Monoclinic Li2CoMn3O8 from first principles

The starting structure is Materials Project mp-1287701.

Method
VASP relaxed the atoms and the lattice in PBE+U, with PBE PAW potentials (Li_sv, O, Mn_pv, Co), a 520 eV cutoff, Gaussian smearing of 0.05 eV, U = 3.9 eV on Mn d, U = 3.32 eV on Co d and 5×5×5 k-points along the computed cell's own vectors. r2SCAN was run once at that geometry, with no U, from the same starting spins. The spins are collinear and spin–orbit coupling is left out, so no moment has an orbital part. An atom's moment is the part within a sphere round it, so the atoms' moments needn't add up to the cell's. In a test, such moments on V to Ni lay typically 0.2 to 0.4 μB from measured ordered moments. In a test, a search of spin orders like the one below ended with antiparallel spins for three in four known antiferromagnets, and with parallel ones for seven in eight ferromagnets.

Computing times, on virtual CPUs of a shared server
Method | k-points | Work | Runs | Total CPU time
PBE+U (VASP) | 5×5×5 | 1 cell of 14 atoms, relaxed | 15 | 6.9 h
r2SCAN (VASP) | 5×5×5 | 1 cell of 14 atoms, fixed geometry | 1 | 27 min
A total includes any relaxation, mostly from another method's geometry, and further runs for band edges, spin states, other properties or references, whose cells and meshes can differ.

The PBE+U formation energy is against the pure elements, each relaxed by the same method but with no U on Mn or Co. It includes the fitted corrections of Wang et al. (2021) that the Materials Project uses: −0.687 eV for each O, −1.668 eV for each Mn and −1.638 eV for each Co. In a test on known compounds, such values lay typically 0.05 eV per atom from measured enthalpies, and over 0.18 in one case of ten. It doesn't show whether the crystal is stable against other compounds.

Results
Property | Method and value
Net spin moment of the 14-atom cell | PBE+U gives 10.00 μB, r2SCAN gives 10.00 μB
Formation energy | PBE+U gives −1.968 eV/atom
Volume | PBE+U gives 10.09 Å³ per atom

In PBE+U the state given has parallel spins, and a gap at the computed k-points. Its spins started with sizes of 5 μB on Mn and 0.6 μB on Co. The crystal was first relaxed from a start with parallel spins, and two other patterns of signs were then tried at that geometry. The first state is the one given. The nearest other had antiparallel spins that cancel, and lay 2 meV per atom of Mn above it. So small a difference leaves the true order open. The same was done from high starting moments on Co, which ended 33 meV per atom higher, with up to 3.0 μB on Co. The relaxation kept the symmetry of the atoms and their starting spins. Any distortions of under 0.02 Å were then averaged out.

Structure
The crystal is monoclinic (C2/m). Its 14-atom cell in JSON:
{"lattice_angstrom": [[5.0017, -2.899, 0.0092], [5.0017, 2.899, 0.0092], [-3.0882, 0.0, 4.8675]], "species": ["Li", "Li", "O", "O", "O", "O", "O", "O", "O", "O", "Mn", "Mn", "Mn", "Co"], "fractional": [[0.8865, 0.8865, 0.1385], [0.1135, 0.1135, 0.8615], [0.7583, 0.7583, 0.29], [0.2417, 0.2417, 0.71], [0.7462, 0.2965, 0.2717], [0.7311, 0.7311, 0.7083], [0.2965, 0.7462, 0.2717], [0.7035, 0.2538, 0.7283], [0.2689, 0.2689, 0.2917], [0.2538, 0.7035, 0.7283], [0.5, 0.5, 0.0], [0.0, 0.5, 0.5], [0.5, 0.0, 0.5], [0.5, 0.5, 0.5]]}

Spin moments in μB, in the same order of atoms:
PBE+U: 0.00 0.00 0.00 0.00 −0.07 −0.08 −0.07 −0.07 −0.08 −0.07 3.87 3.17 3.17 0.08
r2SCAN: 0.00 0.00 0.08 0.08 −0.02 −0.03 −0.02 −0.02 −0.03 −0.02 3.74 2.96 2.96 0.08